LaGaB2O6 (R3)

This crystal was modelled from LaGaAl2O6 (R3; itself made from LaGaO3 by substitution) by replacing Al by B.

Method
We optimised the atoms and lattice with plane-wave PBE in our DFT code, keeping the symmetry. We then ran the hybrid HSE06 (VASP) on the result. For comparison we relaxed it with the machine-learned potential MACE-MPA-0+D3(BJ).

Computing times, on virtual CPUs of a shared Intel Xeon (Granite Rapids) server
Method | k-points | One run
PBE (our DFT code) | 6×6×6 | 62 s on 1 CPU
r2SCAN+rVV10 (our DFT code) | 6×6×6 | 62 s on 1 CPU
HSE06 (VASP) | 3×3×3 | not given
MACE-MPA-0+D3(BJ) | n/a | under 1 s on 1 CPU
One run is the wall time to compute the 10-atom cell from scratch, at fixed geometry with those k-points, plus any analysis of its bands, orbitals and charges, which differs between methods.

An atom moved by 1.1 Å as the cell relaxed, so its bonds may not be those that it was built with. The cell's proportions changed by 30% as it relaxed.

Structure
{"space_group": "R3 (No. 146, hexagonal axes)", "abc_angstrom": [4.981, 4.981, 16.81], "angles": [90, 90, 120], "sites": [["O", "9b", 0.4388, 0.0228, 0.271], ["O", "9b", 0.2275, 0.3081, 0.1247], ["B", "3a", 0, 0, 0.9354], ["B", "3a", 0, 0, 0.1311], ["Ga", "3a", 0, 0, 0.5301], ["La", "3a", 0, 0, 0.7161]]}

Stability
At 0 K, PBE finds no imaginary vibration at the zone centre, though MACE-MPA-0+D3(BJ) finds it unstable, with imaginary vibration in a supercell of 80 atoms (down to 40i cm⁻¹).

Properties
Property | Method and value
Band gap (eV) | PBE gives 3.53, HSE06 gives 5.36
Formation energy (eV/atom) | PBE gives −2.536, MACE-MPA-0+D3(BJ) gives −2.759
Volume per atom (Å³) | PBE gives 12.04, MACE-MPA-0+D3(BJ) gives 11.78
Bulk modulus (GPa) | PBE gives 101, MACE-MPA-0+D3(BJ) gives 102

In PBE the gap is indirect; the valence edge is mainly O p.